Relaxed structures: Mg9Si5

In Mg9Si5, one Mg atom in 18 (4-fold site) was replaced by Li, Mn or Ag. All runs used one cell of 28 atoms, in which the atoms and the lattice relaxed.

Li substituting for Mg (4-fold site) in Mg9Si5 (P63/m), 1 in 18, relaxed in r2SCAN:
28
Lattice="7.1715 -0.0008 0.0006 -3.5864 6.196 -0.0126 0.0014 -0.0247 12.1189" pbc="T T T"
Mg 0.816 2.484 0.98
Li -1.852 4.189 1.011
Mg 0.942 5.667 1.014
Si 3.55 2.053 1.075
Si 3.554 6.16 1.201
Mg 2.158 0.361 2.964
Mg 5.675 1.715 2.968
Si -0.014 4.109 3.008
Mg 2.875 4.057 2.972
Si 0 -0.008 4.844
Si 3.593 2.049 4.983
Mg 0.87 2.496 5.011
Mg -1.84 4.194 5.036
Mg 0.983 5.667 4.996
Mg 2.617 0.503 7.073
Mg 5.445 1.966 7.061
Mg 2.745 3.681 7.058
Si 0.015 4.119 7.11
Si 0.022 -0.014 7.307
Mg 0.755 2.135 9.119
Si 3.606 2.057 9.102
Mg -2.095 4.481 9.098
Mg 1.395 5.755 9.113
Si 0.006 0.008 10.89
Si 0.022 4.116 11.028
Mg 2.596 0.482 11.138
Mg 5.428 2.003 11.182
Mg 2.756 3.705 11.165

Li substituting for Mg (4-fold site) in Mg9Si5 (P63/m), 1 in 18, relaxed in PBEsol:
28
Lattice="7.1571 -0.002 0.0027 -3.5802 6.1895 -0.0168 0.0049 -0.031 12.039" pbc="T T T"
Mg 0.812 2.475 0.968
Li -1.839 4.178 1.005
Mg 0.951 5.664 0.998
Si 3.55 2.056 1.083
Si 3.564 6.138 1.19
Mg 2.167 0.365 2.946
Mg 5.671 1.702 2.95
Mg 2.87 4.048 2.955
Si -0.014 4.102 2.981
Si 0.002 -0.011 4.805
Si 3.586 2.041 4.932
Mg 0.864 2.489 4.98
Mg -1.835 4.189 5.004
Mg 0.985 5.654 4.966
Mg 2.605 0.502 7.019
Mg 5.431 1.955 7.011
Mg 2.744 3.675 7.006
Si 0.013 4.111 7.073
Si 0.019 -0.016 7.275
Si 3.595 2.05 9.044
Mg -2.084 4.471 9.034
Mg 1.376 5.739 9.049
Mg 0.753 2.139 9.056
Si 0.003 0.008 10.797
Si 0.019 4.108 10.951
Mg 2.584 0.476 11.079
Mg 5.416 1.995 11.11
Mg 2.757 3.701 11.097

Li substituting for Mg (4-fold site) in Mg9Si5 (P63/m), 1 in 18, relaxed in HSE06:
28
Lattice="7.179 -0.0011 0.0021 -3.5904 6.205 -0.0137 0.0039 -0.0255 12.0829" pbc="T T T"
Mg 0.818 2.482 0.978
Li -1.858 4.194 1.009
Mg 0.95 5.682 1.01
Si 3.555 2.06 1.074
Si 3.562 6.165 1.206
Mg 2.163 0.355 2.951
Mg 5.688 1.719 2.957
Si -0.014 4.115 2.997
Mg 2.877 4.065 2.963
Si 0.002 -0.008 4.821
Si 3.599 2.05 4.966
Mg 0.873 2.494 4.994
Mg -1.845 4.201 5.021
Mg 0.99 5.678 4.98
Mg 5.455 1.967 7.042
Mg 2.748 3.69 7.038
Mg 2.617 0.5 7.052
Si 0.016 4.124 7.091
Si 0.022 -0.014 7.292
Mg 0.76 2.133 9.093
Si 3.61 2.058 9.076
Mg -2.102 4.486 9.071
Mg 1.397 5.769 9.087
Si 0.006 0.009 10.851
Si 0.023 4.122 10.995
Mg 2.595 0.477 11.112
Mg 2.76 3.714 11.13
Mg 5.438 2.008 11.15

Mn substituting for Mg (4-fold site) in Mg9Si5 (P63/m), 1 in 18, spin-polarized, relaxed in r2SCAN:
28
Lattice="7.0891 -0.0062 0.0083 -3.5498 6.1826 -0.0309 0.0141 -0.0527 12.2324" pbc="T T T"
Mg 0.819 2.457 1
Mg 0.977 5.656 1.014
Si 3.607 2.086 1.093
Mn -1.751 4.102 1.066
Si -3.45 6.053 1.087
Mg 2.186 0.398 3.019
Mg 5.624 1.652 3.047
Mg 2.867 4.015 3.013
Si -0.028 4.087 3.018
Si 7.085 -0.027 4.835
Si 3.538 2.028 5.046
Mg 0.839 2.475 5.079
Mg -1.83 4.176 5.093
Mg 0.964 5.636 5.067
Mg 2.578 0.507 7.145
Mg 2.7 3.642 7.132
Mg 5.345 1.962 7.15
Si -0.005 4.103 7.171
Si 7.083 -0.028 7.305
Mg -2.072 4.48 9.139
Si 3.532 2.041 9.204
Mg 0.727 2.139 9.187
Mg 1.327 5.703 9.159
Si -0.002 0 10.894
Mg 5.351 1.97 11.219
Si -0.021 4.083 11.215
Mg 2.56 0.462 11.288
Mg 2.75 3.691 11.283

Mn substituting for Mg (4-fold site) in Mg9Si5 (P63/m), 1 in 18, spin-polarized, relaxed in PBEsol:
28
Lattice="7.0503 -0.0127 0.0136 -3.536 6.1897 -0.0428 0.0234 -0.0717 12.1032" pbc="T T T"
Mg 0.789 2.416 0.972
Mg 0.995 5.672 0.994
Si -3.368 5.972 1.031
Si 3.625 2.114 1.108
Mn -1.72 4.06 1.059
Si -0.051 4.081 2.947
Mg 2.176 0.381 2.959
Mg 5.605 1.637 3.009
Mg 2.869 4.018 2.968
Si 7.049 -0.034 4.789
Si 3.516 2.014 4.967
Mg 0.833 2.475 5.003
Mg -1.83 4.176 5.029
Mg 0.952 5.629 4.99
Mg 2.687 3.64 7.048
Mg 2.552 0.504 7.061
Mg 5.315 1.945 7.074
Si -0.01 4.101 7.096
Si 7.036 -0.041 7.258
Mg -2.054 4.477 9.039
Si 3.504 2.034 9.12
Mg 0.724 2.155 9.101
Mg 1.291 5.688 9.071
Si -0.003 0.001 10.741
Mg 5.325 1.959 11.111
Si -0.042 4.074 11.119
Mg 2.539 0.442 11.216
Mg 2.761 3.696 11.199

Mn substituting for Mg (4-fold site) in Mg9Si5 (P63/m), 1 in 18, spin-polarized, relaxed in HSE06:
28
Lattice="7.1096 -0.0031 0.0054 -3.5574 6.1835 -0.0207 0.0092 -0.0352 12.242" pbc="T T T"
Mg 0.831 2.477 1.007
Mn -1.776 4.141 1.05
Mg 0.976 5.662 1.016
Si 3.595 2.082 1.085
Si -3.497 6.105 1.141
Mg 2.196 0.415 3.036
Mg 5.641 1.662 3.049
Mg 2.862 4.027 3.031
Si -0.018 4.1 3.034
Si 3.55 6.166 4.835
Si 3.551 2.038 5.05
Mg 0.842 2.485 5.091
Mg -1.828 4.182 5.098
Mg 0.971 5.646 5.083
Mg 2.582 0.511 7.145
Mg 5.364 1.968 7.149
Mg 2.71 3.655 7.137
Si -0.003 4.109 7.18
Si 7.105 -0.019 7.332
Si 3.547 2.047 9.2
Mg 0.726 2.139 9.189
Mg -2.074 4.481 9.159
Mg 1.337 5.715 9.171
Si 0 -0.002 10.935
Mg 5.369 1.975 11.228
Si -0.013 4.098 11.207
Mg 2.572 0.484 11.271
Mg 2.742 3.686 11.265

Ag substituting for Mg (4-fold site) in Mg9Si5 (P63/m), 1 in 18, relaxed in r2SCAN:
28
Lattice="7.1313 -0.0038 0.0171 -3.5689 6.1997 -0.0474 0.0298 -0.0776 12.1568" pbc="T T T"
Mg 0.792 2.465 0.972
Mg 0.93 5.638 1.004
Si 3.592 6.078 1.034
Si 3.524 2.001 1.106
Ag -1.822 4.026 1.132
Mg 2.163 0.317 2.965
Mg 5.669 1.655 3.007
Mg 2.885 4.012 2.957
Si 0.024 4.076 3.046
Si 3.578 6.152 4.735
Si 3.593 2.028 5.018
Mg 0.878 2.444 5.048
Mg 0.995 5.659 5.014
Mg -1.821 4.18 5.058
Mg 2.632 0.505 7.12
Mg 5.41 1.965 7.117
Mg 2.748 3.661 7.079
Si 0.03 4.111 7.13
Si 0.036 -0.016 7.228
Mg 0.767 2.156 9.14
Mg -2.074 4.484 9.073
Mg 1.384 5.74 9.101
Si 3.584 2.063 9.161
Si 0.002 0.02 10.8
Si 0.024 4.096 11.06
Mg 2.579 0.426 11.196
Mg 5.399 1.99 11.202
Mg 2.79 3.725 11.268

Ag substituting for Mg (4-fold site) in Mg9Si5 (P63/m), 1 in 18, relaxed in PBEsol:
28
Lattice="7.1126 -0.0061 0.021 -3.5615 6.1942 -0.0507 0.0364 -0.0807 12.0788" pbc="T T T"
Mg 0.793 2.455 0.964
Mg 0.95 5.643 0.991
Si 3.612 6.054 1.025
Si 3.531 2.012 1.117
Ag -1.801 4.035 1.106
Mg 2.884 4.015 2.942
Mg 2.173 0.326 2.951
Mg 5.663 1.647 2.988
Si 0.021 4.074 3.013
Si 3.57 6.146 4.71
Si 3.583 2.021 4.965
Mg 0.871 2.446 5.013
Mg -1.814 4.176 5.024
Mg 0.994 5.647 4.985
Mg 2.743 3.655 7.031
Mg 2.615 0.502 7.065
Mg 5.394 1.952 7.068
Si 0.027 4.103 7.092
Si 0.031 -0.021 7.206
Mg -2.058 4.471 9.015
Mg 1.355 5.721 9.044
Si 3.568 2.053 9.106
Mg 0.761 2.157 9.08
Si -0.002 0.015 10.709
Si 0.016 4.087 10.997
Mg 2.565 0.42 11.146
Mg 5.385 1.975 11.134
Mg 2.794 3.715 11.199

Ag substituting for Mg (4-fold site) in Mg9Si5 (P63/m), 1 in 18, relaxed in HSE06:
28
Lattice="7.1455 -0.0035 0.0171 -3.5757 6.2092 -0.0442 0.0298 -0.0717 12.1294" pbc="T T T"
Mg 0.8 2.468 0.973
Mg 0.937 5.658 1.001
Si 3.529 2.01 1.103
Ag -1.829 4.056 1.114
Si 3.589 6.104 1.059
Mg 2.169 0.323 2.961
Mg 5.686 1.663 3.002
Mg 2.886 4.026 2.957
Si 0.028 4.088 3.039
Si 3.588 6.165 4.737
Si 3.602 2.033 5.004
Mg 0.883 2.449 5.036
Mg -1.825 4.187 5.041
Mg 1.001 5.674 5.006
Mg 2.631 0.503 7.099
Mg 5.426 1.967 7.099
Mg 2.753 3.674 7.064
Si 0.03 4.119 7.117
Si 0.035 -0.016 7.232
Mg 0.77 2.148 9.12
Si 3.591 2.064 9.135
Mg -2.084 4.49 9.058
Mg 1.389 5.757 9.085
Si 0 0.017 10.787
Si 0.026 4.103 11.03
Mg 2.58 0.427 11.171
Mg 5.411 1.992 11.174
Mg 2.791 3.726 11.229
